Relaxed structures: Nb3Ir

The amount of Pt in Nb3Ir was varied, by putting it in place of one Ir atom in cells of 32 and 16 atoms. In each cell the atoms and the lattice relaxed.

Nb3Ir (Pm-3n), relaxed in WC (GPAW):
{"group": "Pm-3n", "cell": {"a": 5.114}, "sites": [["Ir", "2a", 0, 0, 0], ["Nb", "6c", 0, 0.5, 0.25]]}

Pt substituting for Ir in Nb3Ir (Pm-3n), 12.5% Pt, relaxed in r2SCAN (our DFT code):
{"group": "Im-3", "cell": {"a": 10.304}, "sites": [["Ir", "6b", 0, 0, 0.5], ["Ir", "8c", 0.25, 0.25, 0.25], ["Nb", "24g", 0, 0.25, 0.3749], ["Nb", "24g", 0, 0.2518, 0.1253], ["Pt", "2a", 0, 0, 0]]}

Pt substituting for Ir in Nb3Ir (Pm-3n), 12.5% Pt, relaxed in PBEsol (our DFT code):
{"group": "Im-3", "cell": {"a": 10.23}, "sites": [["Ir", "6b", 0, 0, 0.5], ["Ir", "8c", 0.25, 0.25, 0.25], ["Nb", "24g", 0, 0.2499, 0.3749], ["Nb", "24g", 0, 0.2517, 0.1253], ["Pt", "2a", 0, 0, 0]]}

Pt substituting for Ir in Nb3Ir (Pm-3n), 12.5% Pt, relaxed in HSE06 (our DFT code):
{"group": "Im-3", "cell": {"a": 10.262}, "sites": [["Ir", "6b", 0, 0, 0.5], ["Ir", "8c", 0.25, 0.25, 0.25], ["Nb", "24g", 0, 0.25, 0.3748], ["Nb", "24g", 0, 0.252, 0.1252], ["Pt", "2a", 0, 0, 0]]}

Pt substituting for Ir in Nb3Ir (Pm-3n), 25% Pt, relaxed in r2SCAN (our DFT code):
{"group": "Fm-3", "cell": {"a": 10.311}, "sites": [["Ir", "4b", 0, 0, 0.5], ["Ir", "8c", 0.25, 0.25, 0.25], ["Nb", "48h", 0, 0.2483, 0.3747], ["Pt", "4a", 0, 0, 0]]}

Pt substituting for Ir in Nb3Ir (Pm-3n), 25% Pt, relaxed in PBEsol (our DFT code):
{"group": "Fm-3", "cell": {"a": 10.235}, "sites": [["Ir", "4b", 0, 0, 0.5], ["Ir", "8c", 0.25, 0.25, 0.25], ["Nb", "48h", 0, 0.2484, 0.3746], ["Pt", "4a", 0, 0, 0]]}

Pt substituting for Ir in Nb3Ir (Pm-3n), 25% Pt, relaxed in WC (GPAW):
{"group": "Fm-3", "cell": {"a": 10.241}, "sites": [["Ir", "4b", 0, 0, 0.5], ["Ir", "8c", 0.25, 0.25, 0.25], ["Nb", "48h", 0, 0.2483, 0.3746], ["Pt", "4a", 0, 0, 0]]}

Pt substituting for Ir in Nb3Ir (Pm-3n), 25% Pt, relaxed in HSE06 (our DFT code):
{"group": "Fm-3", "cell": {"a": 10.269}, "sites": [["Ir", "4b", 0, 0, 0.5], ["Ir", "8c", 0.25, 0.25, 0.25], ["Nb", "48h", 0, 0.2482, 0.3747], ["Pt", "4a", 0, 0, 0]]}
